Computed properties of Hg4BeTe5 (Imm2)

This crystal was modelled from Hg4ZnTe5 (Imm2; itself made from HgTe by substitution) by replacing Zn by Be.

Method
VASP relaxed the cell in LDA, with PBE PAW potentials (Be, Te, Hg), a 450 eV cutoff, Gaussian smearing of 0.02 eV. A copy was also relaxed with the machine-learned potential MACE-MPA-0+D3(BJ).

Computing times, on virtual CPUs of a shared server
Method | k-points | One run
LDA (VASP) | 5×5×5 | 3.5 min on 1 CPU
MACE-MPA-0+D3(BJ) | n/a | under 1 s on 1 CPU
One run is the wall time to compute the 10-atom cell from scratch, at fixed geometry with those k-points, plus any analysis of its bands, orbitals and charges, which differs between methods.

Properties
Formation energy (eV/atom): LDA gives −0.156, MACE-MPA-0+D3(BJ) gives −0.104
Volume per atom (Å³): LDA gives 30.82, MACE-MPA-0+D3(BJ) gives 32.19
Bulk modulus (GPa): MACE-MPA-0+D3(BJ) gives 43

It has no band gap in LDA.

Stability
At 0 K, MACE-MPA-0+D3(BJ) finds no imaginary vibration in a supercell of 80 atoms.

Structure
data_Hg4BeTe5
_symmetry_space_group_name_H-M 'Imm2'
_symmetry_Int_Tables_number 44
_cell_length_a 4.427
_cell_length_b 22.158
_cell_length_c 6.285
_cell_angle_alpha 90
_cell_angle_beta 90
_cell_angle_gamma 90
loop_
_atom_site_label
_atom_site_fract_x
_atom_site_fract_y
_atom_site_fract_z
Be1 0 0 0.9935
Te1 0 0.0875 0.766
Te2 0 0.3002 0.7688
Te3 0.5 0 0.1892
Hg1 0 0.4082 0.9954
Hg2 0 0.1933 0.0035

Be has 4 Te at 2.41 to 2.53 Å; Hg has 4 Te at 2.77 to 2.80 Å.